Computed properties of Sr2Ca4Te5Se (C2/m)

Sr2Ca4Te5Se was built from SrCa2Te3 (Immm) by replacing 16.7% of the Te by Se in an ordered pattern.

How was it computed?
Structure relaxed by r2SCAN in our DFT code. Also run on that structure: G0W0@PBE (VASP). Relaxed separately: PBEsol (our DFT code).

Computing times, on virtual CPUs of a shared AMD EPYC server
Method | k-points | One run
r2SCAN (our DFT code) | 4×4×3 | 2 min on 1 CPU
PBEsol (our DFT code) | 4×4×3 | 65 s on 1 CPU
r2SCAN+D3(BJ) (VASP) | 4×4×3 | not given
MS0 (VASP) | 4×4×3 | not given
HSE06 (our DFT code) | 2×2×2 | 84 s on 1 CPU
DD-r2SCANH (our DFT code) | 2×2×2 | 74 s on 2 CPUs
G0W0@PBE (VASP) | 2×2×2 | not given
evGW0@r2SCAN (VASP) | 2×2×2 | not given
One run is the wall time to compute the 12-atom cell from scratch, at fixed geometry with those k-points, plus any analysis of its bands, orbitals and charges, which differs between methods. One run of DD-r2SCANH (our DFT code) leaves out the run for its permittivity.

The G0W0@PBE gap is rough, as its basis and k-mesh aren't fully converged. Spin-orbit coupling is left out of the properties listed below, though the crystal holds Te.

What does the calculation predict?
Band gap (eV): r2SCAN gives 2.02, G0W0@PBE gives 2.82, PBEsol gives 1.41
Formation energy (eV/atom): r2SCAN gives −2.007, PBEsol gives −1.732
Volume per atom (Å³): r2SCAN gives 33.06, PBEsol gives 31.70
Mean static permittivity: r2SCAN gives 11.7, PBEsol gives 12.6

In r2SCAN the gap is indirect; the valence edge is mainly Te p; the conduction edge is mainly Ca d and Sr d. The self-consistent evGW0@r2SCAN in the program VASP gives a band gap of 3.12 eV.

What is known of its stability?
At 0 K, r2SCAN finds no imaginary vibration at the zone centre. Its r2SCAN energy of mixing from SrCa2Te3 and SrCa2Se3 in the Immm structure is +11 meV/atom.

Where are the atoms?
The crystal is monoclinic (C2/m). Its primitive cell in extended XYZ format, in Å:
12
Lattice="-2.27 -3.209 -6.8118 2.27 3.209 -6.8118 4.5357 -6.415 0" pbc="T T T"
Ca 2.323 -3.196 -2.187
Ca 4.481 -6.427 -8.999
Ca 4.481 -6.427 -4.625
Ca 2.323 -3.196 -11.437
Sr 2.282 -9.527 -6.812
Sr 2.252 -3.305 -6.812
Se 2.267 -6.416 -6.812
Te 2.269 0.001 -6.812
Te 4.537 -3.207 -4.445
Te -0.001 -3.208 -4.418
Te 4.537 -3.207 -9.179
Te -0.001 -3.208 -9.206